Crystal record: Ge6Pb2O (P-3m1)

This crystal was built from Ti6Pb2O (P-3m1) by replacing Ti by Ge.

Method
PBEsol: plane-wave DFT (VASP), gave the structure

Computing times, on virtual CPUs of a shared AMD EPYC server
Method | k-points | One run
PBEsol (VASP) | 6×6×7 | 3.1 min on 2 CPUs
r2SCAN (VASP) | 6×6×7 | 3.7 min on 4 CPUs
One run is the wall time to compute the 9-atom cell from scratch, at fixed geometry with those k-points, plus any analysis of its bands, orbitals and charges, which differs between methods.

The cell's proportions changed by 23% as it relaxed. A machine-learned potential finds that this structure, once disturbed, distorts and gains at least 177 meV per atom. The density of states is a broadened average over interpolated bands, and can be 20% or more from the value at the Fermi level itself.

Properties
Property | PBEsol
Formation energy (eV/atom) | 0.091
Volume per atom (Å³) | 20.50
Density of states at E_F (states/eV per atom) | 0.38

It has no band gap in PBEsol. The machine-learned potential PET-MAD-S 1.6 has no result, as it relaxes the crystal to another structure.

Stability
In PBEsol it is unstable against its elements.

Structure
{"space_group": "P-3m1 (No. 164)", "abc_angstrom": [6.893, 6.893, 4.484], "angles": [90, 90, 120], "sites": [["O", "1a", 0, 0, 0], ["Ge", "6i", 0.3155, 0.1577, 0.3006], ["Pb", "2d", 0.3333, 0.6667, 0.1751]]}